Relaxed structures: LaPt5

The amount of Ba in LaPt5 was varied, by putting it in place of one La atom in cells of 36 and 24 atoms. In each cell the atoms and the lattice relaxed.

Ba substituting for La in LaPt5 (P6/mmm), 16.7% Ba, relaxed in r2SCAN (VASP):
{"group": "P6/mmm", "cell": {"a": 9.431, "c": 8.787}, "sites": [["Ba", "1a", 0, 0, 0], ["La", "1b", 0, 0, 0.5], ["La", "2c", "1/3", "2/3", 0], ["La", "2d", "1/3", "2/3", 0.5], ["Pt", "6i", 0, 0.5, 0.2526], ["Pt", "6j", 0, 0.339, 0], ["Pt", "6k", 0, 0.3313, 0.5], ["Pt", "12o", 0.1683, 0.3367, 0.2492]]}

Ba substituting for La in LaPt5 (P6/mmm), 16.7% Ba, relaxed in PBEsol (VASP):
{"group": "P6/mmm", "cell": {"a": 9.348, "c": 8.727}, "sites": [["Ba", "1a", 0, 0, 0], ["La", "1b", 0, 0, 0.5], ["La", "2c", "1/3", "2/3", 0], ["La", "2d", "1/3", "2/3", 0.5], ["Pt", "6i", 0, 0.5, 0.2525], ["Pt", "6j", 0, 0.3385, 0], ["Pt", "6k", 0, 0.3313, 0.5], ["Pt", "12o", 0.1682, 0.3364, 0.2492]]}

Ba substituting for La in LaPt5 (P6/mmm), 25% Ba, relaxed in r2SCAN (VASP):
{"group": "Fmmm", "cell": {"a": 8.772, "b": 10.923, "c": 18.904}, "sites": [["Ba", "4a", 0, 0, 0], ["La", "4b", 0, 0, 0.5], ["La", "8c", 0, 0.25, 0.25], ["Pt", "8d", 0.25, 0, 0.25], ["Pt", "8e", 0.25, 0.25, 0], ["Pt", "8i", 0, 0, 0.1696], ["Pt", "8i", 0, 0, 0.3338], ["Pt", "16m", 0, 0.2446, 0.4156], ["Pt", "32p", 0.248, 0.1259, 0.1266]]}

Ba substituting for La in LaPt5 (P6/mmm), 25% Ba, relaxed in PBEsol (VASP):
{"group": "Fmmm", "cell": {"a": 8.72, "b": 10.818, "c": 18.728}, "sites": [["Ba", "4a", 0, 0, 0], ["La", "4b", 0, 0, 0.5], ["La", "8c", 0, 0.25, 0.25], ["Pt", "8d", 0.25, 0, 0.25], ["Pt", "8e", 0.25, 0.25, 0], ["Pt", "8i", 0, 0, 0.1693], ["Pt", "8i", 0, 0, 0.3338], ["Pt", "16m", 0, 0.2451, 0.4157], ["Pt", "32p", 0.2482, 0.1259, 0.1264]]}
